Computed properties of Sr4MnCuO6 (C2/m)

This crystal was modelled from Sr2CuO3 (Immm) by replacing 50% of the Cu by Mn in an ordered pattern.

How was it computed?
The geometry is from r2SCAN (our DFT code, 500 eV cutoff) under symmetry constraints. Values from PBEsol (our DFT code) follow a separate relaxation.

Computing times, on virtual CPUs of a shared AMD EPYC server
Method | k-points | One run
r2SCAN (our DFT code) | 7×7×7 | 2.6 min on 2 CPUs
PBEsol (our DFT code) | 7×7×7 | 3 min on 1 CPU
r2SCAN+rVV10 (our DFT code) | 7×7×7 | 80 s on 2 CPUs
OFR2 (VASP) | 7×7×7 | not given
HSE06 (our DFT code) | 7×7×7 | 90 s on 16 CPUs
One run is the wall time to compute the 12-atom cell from scratch, at fixed geometry with those k-points, plus any analysis of its bands, orbitals and charges, which differs between methods.

r2SCAN often misses the gap of magnetic compounds like this one. The formation energy's elemental references include antiferromagnetic fcc Mn. Bulk Sr4MnCuO6 was computed with parallel spins. At its relaxed geometry under PBEsol, the lower of two antiparallel starts ends within 15 meV per magnetic atom, so the true order is left open.

Where are the atoms?
The crystal is monoclinic (C2/m). Its primitive cell in POSCAR format:
Sr4MnCuO6
1.0
3.5121 3.9681 0
3.511 -3.9671 0
-1.7561 -1.9841 -6.3064
O Mn Cu Sr
6 1 1 4
Direct
0.2365 0.7653 0
0.7635 0.2347 0
0.345 0.5 0.6899
0.8468 0 0.6936
0.1532 0 0.3064
0.655 0.5 0.3101
0 0 0
0.5 0.5 0
0.1475 0.5 0.2951
0.6471 0 0.2942
0.3529 0 0.7058
0.8525 0.5 0.7049

What is known of its stability?
At 0 K, r2SCAN finds no imaginary vibration at the zone centre. Its r2SCAN energy of mixing from Sr2CuO3 and Sr2MnO3 in the Immm structure is −5 meV/atom.

What does the calculation predict?
Property | Method and value
Formation energy (eV/atom) | r2SCAN gives −2.495, PBEsol gives −2.302
Spin moment per atom (μB) | r2SCAN gives 0.33, PBEsol gives 0.33
Volume per atom (Å³) | r2SCAN gives 14.64, PBEsol gives 14.34
Bulk modulus (GPa) | PBEsol gives 95

It has no band gap in r2SCAN. PBEsol+DMFT in the program w2dynamics has no result, as it moved more charge than its fixed density allows.